Relaxed structures: Sr16H16Br15Cl

A second Cl atom was put on Br sites at different distances from the first, in Cl-doped SrHBr. All runs used one cell of 48 atoms, in which the atoms and the lattice relaxed.

Sr16H16Br15Cl (I4mm), relaxed in r2SCAN:
{"group": "I4mm", "cell": {"a": 11.929, "c": 14.623}, "sites": [["Br", "2a", 0, 0, 0.2987], ["Br", "4b", 0, 0.5, 0.2986], ["Br", "8c", 0.25, 0.25, 0.7987], ["Br", "8d", 0, 0.2484, 0.9504], ["Br", "8d", 0, 0.2501, 0.4514], ["Cl", "2a", 0, 0, 0.7922], ["H", "8c", 0.1247, 0.1247, 0.6252], ["H", "8c", 0.1249, 0.1249, 0.1248], ["H", "16e", 0.1249, 0.3745, 0.6252], ["Sr", "2a", 0, 0, 0.0305], ["Sr", "2a", 0, 0, 0.5314], ["Sr", "4b", 0, 0.5, 0.0322], ["Sr", "8c", 0.2499, 0.2499, 0.532], ["Sr", "8d", 0, 0.2471, 0.7199], ["Sr", "8d", 0, 0.2502, 0.2185]]}

Sr16H16Br15Cl (I4mm), relaxed in PBE:
{"group": "I4mm", "cell": {"a": 11.951, "c": 14.864}, "sites": [["Br", "2a", 0, 0, 0.2975], ["Br", "4b", 0, 0.5, 0.2975], ["Br", "8c", 0.2498, 0.2498, 0.7976], ["Br", "8d", 0, 0.2479, 0.9516], ["Br", "8d", 0, 0.2502, 0.4525], ["Cl", "2a", 0, 0, 0.788], ["H", "8c", 0.1251, 0.1251, 0.1254], ["H", "8c", 0.1251, 0.1251, 0.6247], ["H", "16e", 0.1249, 0.3746, 0.6253], ["Sr", "2a", 0, 0, 0.0337], ["Sr", "2a", 0, 0, 0.5331], ["Sr", "4b", 0, 0.5, 0.0336], ["Sr", "8c", 0.25, 0.25, 0.5333], ["Sr", "8d", 0, 0.2471, 0.7182], ["Sr", "8d", 0, 0.2504, 0.2175]]}

Sr8H8Br7Cl (C2/m), close pair, relaxed in r2SCAN:
{"group": "C2/m", "cell": {"a": 18.814, "b": 11.911, "c": 11.911, "beta": 129.26}, "sites": [["Br", "4i", 0.0753, 0.5, 0.2019], ["Br", "4i", 0.0761, 0, 0.2012], ["Br", "4i", 0.0764, 0, 0.7013], ["Br", "8j", 0.0751, 0.2513, 0.4501], ["Br", "8j", 0.0762, 0.25, 0.9513], ["Cl", "4i", 0.0805, 0.5, 0.7041], ["H", "8j", 0.2493, 0.3755, 0.7495], ["H", "8j", 0.2493, 0.3753, 0.5001], ["H", "8j", 0.2499, 0.3749, 0.9997], ["H", "8j", 0.25, 0.1254, 0.7506], ["Sr", "4i", 0.1526, 0.5, 0.5308], ["Sr", "4i", 0.1556, 0.5, 0.028], ["Sr", "4i", 0.1562, 0, 0.0312], ["Sr", "4i", 0.1572, 0, 0.5322], ["Sr", "8j", 0.1553, 0.2526, 0.7805], ["Sr", "8j", 0.1569, 0.2499, 0.2818]]}

Sr8H8Br7Cl (C2/m), close pair, relaxed in PBE:
{"group": "C2/m", "cell": {"a": 19.016, "b": 11.933, "c": 11.935, "beta": 128.85}, "sites": [["Br", "4i", 0.0763, 0.5, 0.2033], ["Br", "4i", 0.0771, 0, 0.2023], ["Br", "4i", 0.0772, 0, 0.7021], ["Br", "8j", 0.0761, 0.252, 0.4513], ["Br", "8j", 0.0771, 0.2503, 0.9521], ["Cl", "4i", 0.0847, 0.5, 0.708], ["H", "8j", 0.2496, 0.1254, 0.9995], ["H", "8j", 0.2498, 0.125, 0.2498], ["H", "8j", 0.2498, 0.3751, 0.5003], ["H", "8j", 0.25, 0.1253, 0.7504], ["Sr", "4i", 0.156, 0.5, 0.5341], ["Sr", "4i", 0.1572, 0.5, 0.0296], ["Sr", "4i", 0.1575, 0, 0.0322], ["Sr", "4i", 0.1581, 0, 0.5334], ["Sr", "8j", 0.1568, 0.2527, 0.7819], ["Sr", "8j", 0.1578, 0.2502, 0.2828]]}

Sr8H8Br7Cl (C2/m), middle pair, relaxed in r2SCAN:
{"group": "C2/m", "cell": {"a": 18.828, "b": 11.906, "c": 11.907, "beta": 129.22}, "sites": [["Br", "4i", 0.1737, 0.5, 0.5487], ["Br", "4i", 0.1747, 0, 0.5512], ["Br", "4i", 0.1747, 0, 0.0482], ["Br", "8j", 0.1739, 0.25, 0.2989], ["Br", "8j", 0.1748, 0.2485, 0.7998], ["Cl", "4i", 0.1678, 0.5, 0.0428], ["H", "4g", 0, 0.126, 0], ["H", "4g", 0, 0.3756, 0], ["H", "4h", 0, 0.1248, 0.5], ["H", "4h", 0, 0.3753, 0.5], ["H", "8j", 0, 0.3755, 0.2492], ["H", "8j", 0.0005, 0.1254, 0.7505], ["Sr", "4i", 0.093, 0, 0.2178], ["Sr", "4i", 0.0944, 0.5, 0.7223], ["Sr", "4i", 0.0949, 0, 0.7201], ["Sr", "4i", 0.0952, 0.5, 0.2173], ["Sr", "8j", 0.0932, 0.2503, 0.468], ["Sr", "8j", 0.0946, 0.253, 0.9698]]}

Sr8H8Br7Cl (C2/m), middle pair, relaxed in PBE:
{"group": "C2/m", "cell": {"a": 19.028, "b": 11.93, "c": 11.931, "beta": 128.82}, "sites": [["Br", "4i", 0.1729, 0.5, 0.548], ["Br", "4i", 0.1737, 0, 0.5506], ["Br", "4i", 0.1737, 0, 0.0468], ["Br", "8j", 0.1729, 0.25, 0.2978], ["Br", "8j", 0.1738, 0.2483, 0.7989], ["Cl", "4i", 0.164, 0.5, 0.0389], ["H", "4g", 0, 0.1258, 0], ["H", "4g", 0, 0.375, 0], ["H", "4h", 0, 0.1251, 0.5], ["H", "4h", 0, 0.3753, 0.5], ["H", "8j", 0, 0.1254, 0.7502], ["H", "8j", 0.0004, 0.3751, 0.2501], ["Sr", "4i", 0.0919, 0, 0.2166], ["Sr", "4i", 0.0923, 0, 0.7177], ["Sr", "4i", 0.0929, 0.5, 0.7207], ["Sr", "4i", 0.0935, 0.5, 0.2156], ["Sr", "8j", 0.0922, 0.2504, 0.4671], ["Sr", "8j", 0.0931, 0.2529, 0.9682]]}

Sr8H8Br7Cl (P4mm), far pair, relaxed in r2SCAN:
{"group": "P4mm", "cell": {"a": 8.42, "c": 7.292}, "sites": [["Br", "1b", 0.5, 0.5, 0.6527], ["Br", "2c", 0, 0.5, 0.6521], ["Br", "4d", 0.2486, 0.2486, 0.3493], ["Cl", "1a", 0, 0, 0.664], ["H", "4e", 0, 0.2492, 0], ["H", "4f", 0.2493, 0.5, 0.999], ["Sr", "1a", 0, 0, 0.1904], ["Sr", "1b", 0.5, 0.5, 0.1844], ["Sr", "2c", 0, 0.5, 0.1856], ["Sr", "4d", 0.2473, 0.2473, 0.8099]]}

Sr8H8Br7Cl (P4mm), far pair, relaxed in PBE:
{"group": "P4mm", "cell": {"a": 8.436, "c": 7.415}, "sites": [["Br", "1b", 0.5, 0.5, 0.6544], ["Br", "2c", 0, 0.5, 0.6539], ["Br", "4d", 0.2482, 0.2482, 0.3473], ["Cl", "1a", 0, 0, 0.6726], ["H", "4e", 0, 0.2502, 0.9998], ["H", "4f", 0.2495, 0.5, 0.9989], ["Sr", "1a", 0, 0, 0.1834], ["Sr", "1b", 0.5, 0.5, 0.1818], ["Sr", "2c", 0, 0.5, 0.183], ["Sr", "4d", 0.2475, 0.2475, 0.8124]]}
